Relaxed structures: MgZn5SSe5

One point defect at a time was put into MgZn5SSe5: Zn vacancy (site 1 of 5); Se vacancy (site 2 of 5). The perfect cell has 24 atoms. Its lattice was held, and the atoms relaxed.

MgZn5SSe5 (Pm), relaxed in PBEsol:
{"group": "Pm", "cell": {"a": 6.913, "b": 3.979, "c": 9.763, "beta": 90.06}, "sites": [["Mg", "1a", 0.1552, 0, 0.3356], ["S", "1a", 0.8217, 0, 0.4182], ["Se", "1a", 0.1654, 0, 0.0736], ["Se", "1a", 0.5041, 0, 0.7539], ["Se", "1b", 0.3439, 0.5, 0.4236], ["Se", "1b", 0.6709, 0.5, 0.0888], ["Se", "1b", 0.9967, 0.5, 0.742], ["Zn", "1a", 0.5043, 0, 0.0035], ["Zn", "1a", 0.83, 0, 0.6569], ["Zn", "1b", 0.3357, 0.5, 0.6721], ["Zn", "1b", 0.6749, 0.5, 0.3403], ["Zn", "1b", 0.9972, 0.5, 0.9915]]}

A neutral Zn vacancy (site 1 of 5) in MgZn5SSe5 (Pm), 24-atom cell, spin-polarized, relaxed in PBEsol:
23
Lattice="0 -7.9578 0 6.9128 -3.9789 -0.0034 -0.0048 3.9789 9.7634" pbc="T T T"
Zn 6.873 -7.958 0.064
Se 0.023 0 2.324
Se 3.411 -5.963 2.396
Se 3.411 -1.995 2.396
Se 0.025 -3.979 2.521
Zn 4.585 -7.958 3.202
Zn 4.665 -3.979 3.167
Zn 1.122 -6.042 3.34
Zn 1.122 -1.916 3.34
Se 4.535 -7.958 5.637
Se 4.557 -3.979 5.605
S 1.228 -5.97 5.676
S 1.228 -1.988 5.676
Zn 2.27 -3.979 6.451
Zn 2.241 0 6.456
Mg 5.842 -5.97 6.553
Mg 5.842 -1.988 6.553
Se 2.207 -3.979 8.896
Se 2.266 0 8.922
Se 5.806 -6.046 9.115
Se 5.806 -1.912 9.115
Zn 3.447 -5.919 9.7
Zn 3.447 -2.039 9.7

A neutral Se vacancy (site 2 of 5) in MgZn5SSe5 (Pm), 24-atom cell, relaxed in PBEsol:
23
Lattice="0 -7.9578 0 6.9128 -3.9789 -0.0034 -0.0048 3.9789 9.7634" pbc="T T T"
Zn 0.182 -7.958 0.091
Zn 6.33 -7.958 0.309
Se 3.381 -5.911 2.24
Se 3.381 -2.047 2.24
Se 0.026 0 2.536
Se 6.908 -7.958 2.633
Zn 4.468 -7.958 3.119
Zn 4.557 -3.979 3.178
Zn 1.23 -6.016 3.414
Zn 1.23 -1.942 3.414
Se 4.582 -7.958 5.592
Se 4.554 -3.979 5.604
S 1.353 -6.036 5.775
S 1.353 -1.922 5.775
Mg 5.917 -5.95 6.429
Mg 5.917 -2.008 6.429
Zn 2.264 -3.979 6.504
Zn 2.466 0 6.845
Se 2.417 -3.979 8.931
Se 5.756 -6.046 9.015
Se 5.756 -1.912 9.015
Zn 3.296 -1.503 9.45
Zn 3.296 1.503 9.45
